Crystal record: AuSbSe2 (P4mm)

This crystal was built from AuSbO2 (P4mm; itself made from PbO by substitution) by replacing O by Se.

How was it computed?
The geometry is from PBE+D3(BJ) (VASP, 520 eV cutoff) under symmetry constraints.

Computing times, on virtual CPUs of a shared server
Method | k-points | One run
PBE+D3(BJ) (VASP) | 8×8×7 | not given
r2SCAN+D3(BJ) (GPAW) | 8×8×7 | 6.1 min on 4 CPUs
HSEsol (VASP) | 4×4×4 | not given
One run is the wall time to compute the 4-atom cell from scratch, at fixed geometry with those k-points, plus any analysis of its bands, orbitals and charges, which differs between methods.

The cell's proportions changed by 56% as it relaxed. A machine-learned potential finds that this structure, once disturbed, distorts and gains at least 51 meV per atom. The density of states is a broadened average over interpolated bands, and can be 20% or more from the value at the Fermi level itself. The orbitals' densities at the program's own Fermi level add up to more than the PBE+D3(BJ) density of states. Two such values in three are over 10% too low, and some by half. The Fermi velocity is from interpolated bands, which at times puts it 10 to 20% too low.

What does the calculation predict?
Property | PBE+D3(BJ)
Formation energy (eV/atom) | 0.016
Volume per atom (Å³) | 24.17
Density of states at E_F (states/eV per atom) | 0.27
Mean Fermi velocity (10⁵ m/s) | 9.4

It has no band gap in PBE+D3(BJ).

Where are the atoms?
The crystal is tetragonal (P4mm). Its primitive cell in extended XYZ format, in Å:
4
Lattice="5.1123 0 0 0 5.1123 0 0 0 3.6995" pbc="T T T"
Se 2.556 0 0.229
Se 0 2.556 0.229
Sb 0 0 2.685
Au 2.556 2.556 0.555